Relaxed structures: MgTiAuAg

In MgTiAuAg, one Ag atom in 8 was replaced by Li, Ni or Cu. All runs used one cell of 32 atoms, in which the atoms and the lattice relaxed.

MgTiAuAg (F-43m), relaxed in HSE12:
{"group": "F-43m", "cell": {"a": 6.497}, "sites": [["Ag", "4d", 0.25, 0.25, 0.75], ["Au", "4c", 0.25, 0.25, 0.25], ["Mg", "4a", 0, 0, 0], ["Ti", "4b", 0, 0, 0.5]]}

MgTiAuAg (F-43m), relaxed in HSE06:
{"group": "F-43m", "cell": {"a": 6.504}, "sites": [["Ag", "4d", 0.25, 0.25, 0.75], ["Au", "4c", 0.25, 0.25, 0.25], ["Mg", "4a", 0, 0, 0], ["Ti", "4b", 0, 0, 0.5]]}

Li substituting for Ag in MgTiAuAg (F-43m), 1 in 8, relaxed in r2SCAN:
{"group": "F-43m", "cell": {"a": 12.975}, "sites": [["Ag", "4c", 0.25, 0.25, 0.25], ["Ag", "24f", 0, 0, 0.2504], ["Au", "4a", 0, 0, 0], ["Au", "4b", 0, 0, 0.5], ["Au", "24g", 0.0055, 0.25, 0.75], ["Li", "4d", 0.25, 0.25, 0.75], ["Mg", "16e", 0.125, 0.125, 0.625], ["Mg", "16e", 0.126, 0.126, 0.126], ["Ti", "16e", 0.1244, 0.1244, 0.8756], ["Ti", "16e", 0.1251, 0.1251, 0.3749]]}

Li substituting for Ag in MgTiAuAg (F-43m), 1 in 8, relaxed in PBEsol:
{"group": "F-43m", "cell": {"a": 12.896}, "sites": [["Ag", "4c", 0.25, 0.25, 0.25], ["Ag", "24f", 0, 0, 0.2506], ["Au", "4a", 0, 0, 0], ["Au", "4b", 0, 0, 0.5], ["Au", "24g", 0.0046, 0.25, 0.75], ["Li", "4d", 0.25, 0.25, 0.75], ["Mg", "16e", 0.1252, 0.1252, 0.6252], ["Mg", "16e", 0.1259, 0.1259, 0.1259], ["Ti", "16e", 0.1243, 0.1243, 0.8757], ["Ti", "16e", 0.125, 0.125, 0.375]]}

Li substituting for Ag in MgTiAuAg (F-43m), 1 in 8, relaxed in HSE12:
{"group": "F-43m", "cell": {"a": 12.969}, "sites": [["Ag", "4c", 0.25, 0.25, 0.25], ["Ag", "24f", 0, 0, 0.2501], ["Au", "4a", 0, 0, 0], ["Au", "4b", 0, 0, 0.5], ["Au", "24g", 0.0047, 0.25, 0.75], ["Li", "4d", 0.25, 0.25, 0.75], ["Mg", "16e", 0.1253, 0.1253, 0.6253], ["Mg", "16e", 0.1259, 0.1259, 0.1259], ["Ti", "16e", 0.125, 0.125, 0.375], ["Ti", "16e", 0.125, 0.125, 0.875]]}

Li substituting for Ag in MgTiAuAg (F-43m), 1 in 8, relaxed in HSE06:
{"group": "F-43m", "cell": {"a": 12.984}, "sites": [["Ag", "4c", 0.25, 0.25, 0.25], ["Ag", "24f", 0, 0, 0.2502], ["Au", "4a", 0, 0, 0], ["Au", "4b", 0, 0, 0.5], ["Au", "24g", 0.0048, 0.25, 0.75], ["Li", "4d", 0.25, 0.25, 0.75], ["Mg", "16e", 0.1253, 0.1253, 0.6253], ["Mg", "16e", 0.1259, 0.1259, 0.1259], ["Ti", "16e", 0.1249, 0.1249, 0.8751], ["Ti", "16e", 0.125, 0.125, 0.375]]}

Ni substituting for Ag in MgTiAuAg (F-43m), 1 in 8, relaxed in r2SCAN:
{"group": "F-43m", "cell": {"a": 12.942}, "sites": [["Ag", "4c", 0.25, 0.25, 0.25], ["Ag", "24f", 0, 0, 0.2468], ["Au", "4a", 0, 0, 0], ["Au", "4b", 0, 0, 0.5], ["Au", "24g", 0.0034, 0.25, 0.25], ["Mg", "16e", 0.1232, 0.1232, 0.1232], ["Mg", "16e", 0.1262, 0.1262, 0.6262], ["Ni", "4d", 0.25, 0.25, 0.75], ["Ti", "16e", 0.1247, 0.1247, 0.3753], ["Ti", "16e", 0.1344, 0.1344, 0.8656]]}

Ni substituting for Ag in MgTiAuAg (F-43m), 1 in 8, relaxed in PBEsol:
{"group": "F-43m", "cell": {"a": 12.863}, "sites": [["Ag", "4c", 0.25, 0.25, 0.25], ["Ag", "24f", 0, 0, 0.2471], ["Au", "4a", 0, 0, 0], ["Au", "4b", 0, 0, 0.5], ["Au", "24g", 0.0029, 0.25, 0.25], ["Mg", "16e", 0.1235, 0.1235, 0.1235], ["Mg", "16e", 0.1262, 0.1262, 0.6262], ["Ni", "4d", 0.25, 0.25, 0.75], ["Ti", "16e", 0.1247, 0.1247, 0.3753], ["Ti", "16e", 0.1336, 0.1336, 0.8664]]}

Ni substituting for Ag in MgTiAuAg (F-43m), 1 in 8, relaxed in HSE12:
{"group": "F-43m", "cell": {"a": 12.939}, "sites": [["Ag", "4c", 0.25, 0.25, 0.25], ["Ag", "24f", 0, 0, 0.2473], ["Au", "4a", 0, 0, 0], ["Au", "4b", 0, 0, 0.5], ["Au", "24g", 0.0031, 0.25, 0.25], ["Mg", "16e", 0.1232, 0.1232, 0.1232], ["Mg", "16e", 0.1267, 0.1267, 0.6267], ["Ni", "4d", 0.25, 0.25, 0.75], ["Ti", "16e", 0.1247, 0.1247, 0.3753], ["Ti", "16e", 0.134, 0.134, 0.866]]}

Ni substituting for Ag in MgTiAuAg (F-43m), 1 in 8, relaxed in HSE06:
{"group": "F-43m", "cell": {"a": 12.953}, "sites": [["Ag", "4c", 0.25, 0.25, 0.25], ["Ag", "24f", 0, 0, 0.2473], ["Au", "4a", 0, 0, 0], ["Au", "4b", 0, 0, 0.5], ["Au", "24g", 0.003, 0.25, 0.25], ["Mg", "16e", 0.1233, 0.1233, 0.1233], ["Mg", "16e", 0.1266, 0.1266, 0.6266], ["Ni", "4d", 0.25, 0.25, 0.75], ["Ti", "16e", 0.1248, 0.1248, 0.3752], ["Ti", "16e", 0.134, 0.134, 0.866]]}

Cu substituting for Ag in MgTiAuAg (F-43m), 1 in 8, relaxed in r2SCAN:
{"group": "F-43m", "cell": {"a": 12.952}, "sites": [["Ag", "4c", 0.25, 0.25, 0.25], ["Ag", "24f", 0, 0, 0.2484], ["Au", "4a", 0, 0, 0], ["Au", "4b", 0, 0, 0.5], ["Au", "24g", 0.0006, 0.25, 0.25], ["Cu", "4d", 0.25, 0.25, 0.75], ["Mg", "16e", 0.1243, 0.1243, 0.1243], ["Mg", "16e", 0.1265, 0.1265, 0.6265], ["Ti", "16e", 0.1247, 0.1247, 0.3753], ["Ti", "16e", 0.1292, 0.1292, 0.8708]]}

Cu substituting for Ag in MgTiAuAg (F-43m), 1 in 8, relaxed in PBEsol:
{"group": "F-43m", "cell": {"a": 12.873}, "sites": [["Ag", "4c", 0.25, 0.25, 0.25], ["Ag", "24f", 0, 0, 0.2485], ["Au", "4a", 0, 0, 0], ["Au", "4b", 0, 0, 0.5], ["Au", "24g", 0.0006, 0.25, 0.25], ["Cu", "4d", 0.25, 0.25, 0.75], ["Mg", "16e", 0.1244, 0.1244, 0.1244], ["Mg", "16e", 0.1264, 0.1264, 0.6264], ["Ti", "16e", 0.1247, 0.1247, 0.3753], ["Ti", "16e", 0.1289, 0.1289, 0.8711]]}

Cu substituting for Ag in MgTiAuAg (F-43m), 1 in 8, relaxed in HSE12:
{"group": "F-43m", "cell": {"a": 12.953}, "sites": [["Ag", "4c", 0.25, 0.25, 0.25], ["Ag", "24f", 0, 0, 0.2489], ["Au", "4a", 0, 0, 0], ["Au", "4b", 0, 0, 0.5], ["Au", "24g", 0, 0.25, 0.75], ["Cu", "4d", 0.25, 0.25, 0.75], ["Mg", "16e", 0.1246, 0.1246, 0.1246], ["Mg", "16e", 0.1265, 0.1265, 0.6265], ["Ti", "16e", 0.1247, 0.1247, 0.3753], ["Ti", "16e", 0.1284, 0.1284, 0.8716]]}

Cu substituting for Ag in MgTiAuAg (F-43m), 1 in 8, relaxed in HSE06:
{"group": "F-43m", "cell": {"a": 12.967}, "sites": [["Ag", "4c", 0.25, 0.25, 0.25], ["Ag", "24f", 0, 0, 0.2488], ["Au", "4a", 0, 0, 0], ["Au", "4b", 0, 0, 0.5], ["Au", "24g", 0, 0.25, 0.25], ["Cu", "4d", 0.25, 0.25, 0.75], ["Mg", "16e", 0.1245, 0.1245, 0.1245], ["Mg", "16e", 0.1265, 0.1265, 0.6265], ["Ti", "16e", 0.1247, 0.1247, 0.3753], ["Ti", "16e", 0.1285, 0.1285, 0.8715]]}
